Relaxed structures: Mg3VRh4

One point defect at a time was put into Mg3VRh4: Mg vacancy (8-fold site); V vacancy. The perfect cell has 32 atoms. Its lattice was held, and the atoms relaxed.

Mg3VRh4 (P4/mmm), spin-polarized, relaxed in r2SCAN:
{"group": "P4/mmm", "cell": {"a": 3.053, "c": 12.372}, "sites": [["Mg", "1a", 0, 0, 0], ["Mg", "2g", 0, 0, 0.2478], ["Rh", "2h", 0.5, 0.5, 0.1259], ["Rh", "2h", 0.5, 0.5, 0.385], ["V", "1b", 0, 0, 0.5]]}

Mg3VRh4 (P4/mmm), spin-polarized, relaxed in PBEsol:
{"group": "P4/mmm", "cell": {"a": 3.044, "c": 12.33}, "sites": [["Mg", "1a", 0, 0, 0], ["Mg", "2g", 0, 0, 0.2483], ["Rh", "2h", 0.5, 0.5, 0.1264], ["Rh", "2h", 0.5, 0.5, 0.3864], ["V", "1b", 0, 0, 0.5]]}

A neutral Mg vacancy (8-fold site) in Mg3VRh4 (P4/mmm), 32-atom cell, spin-polarized, relaxed in r2SCAN:
{"group": "I4/mmm", "cell": {"a": 6.106, "c": 24.744}, "sites": [["Mg", "2b", 0, 0, 0.5], ["Mg", "4c", 0, 0.5, 0], ["Mg", "4e", 0, 0, 0.1246], ["Mg", "4e", 0, 0, 0.3808], ["Mg", "8g", 0, 0.5, 0.1224], ["Rh", "16m", 0.2398, 0.2398, 0.0598], ["Rh", "16m", 0.2494, 0.2494, 0.3075], ["V", "4d", 0, 0.5, 0.25], ["V", "4e", 0, 0, 0.2503]]}

A neutral Mg vacancy (8-fold site) in Mg3VRh4 (P4/mmm), 32-atom cell, spin-polarized, relaxed in PBEsol:
{"group": "I4/mmm", "cell": {"a": 6.087, "c": 24.661}, "sites": [["Mg", "2b", 0, 0, 0.5], ["Mg", "4c", 0, 0.5, 0], ["Mg", "4e", 0, 0, 0.1251], ["Mg", "4e", 0, 0, 0.3808], ["Mg", "8g", 0, 0.5, 0.1225], ["Rh", "16m", 0.2385, 0.2385, 0.0595], ["Rh", "16m", 0.2492, 0.2492, 0.307], ["V", "4d", 0, 0.5, 0.25], ["V", "4e", 0, 0, 0.2503]]}

A neutral V vacancy in Mg3VRh4 (P4/mmm), 32-atom cell, spin-polarized, relaxed in r2SCAN:
{"group": "I4/mmm", "cell": {"a": 6.106, "c": 24.744}, "sites": [["Mg", "4d", 0, 0.5, 0.25], ["Mg", "4e", 0, 0, 0.1234], ["Mg", "4e", 0, 0, 0.2506], ["Mg", "4e", 0, 0, 0.3767], ["Mg", "8g", 0, 0.5, 0.1247], ["Rh", "16m", 0.249, 0.249, 0.1863], ["Rh", "16m", 0.2495, 0.2495, 0.4442], ["V", "2b", 0, 0, 0.5], ["V", "4c", 0, 0.5, 0]]}

A neutral V vacancy in Mg3VRh4 (P4/mmm), 32-atom cell, spin-polarized, relaxed in PBEsol:
{"group": "I4/mmm", "cell": {"a": 6.087, "c": 24.661}, "sites": [["Mg", "4d", 0, 0.5, 0.25], ["Mg", "4e", 0, 0, 0.1231], ["Mg", "4e", 0, 0, 0.2506], ["Mg", "4e", 0, 0, 0.3769], ["Mg", "8g", 0, 0.5, 0.1244], ["Rh", "16m", 0.249, 0.249, 0.1861], ["Rh", "16m", 0.2499, 0.2499, 0.4444], ["V", "2b", 0, 0, 0.5], ["V", "4c", 0, 0.5, 0]]}
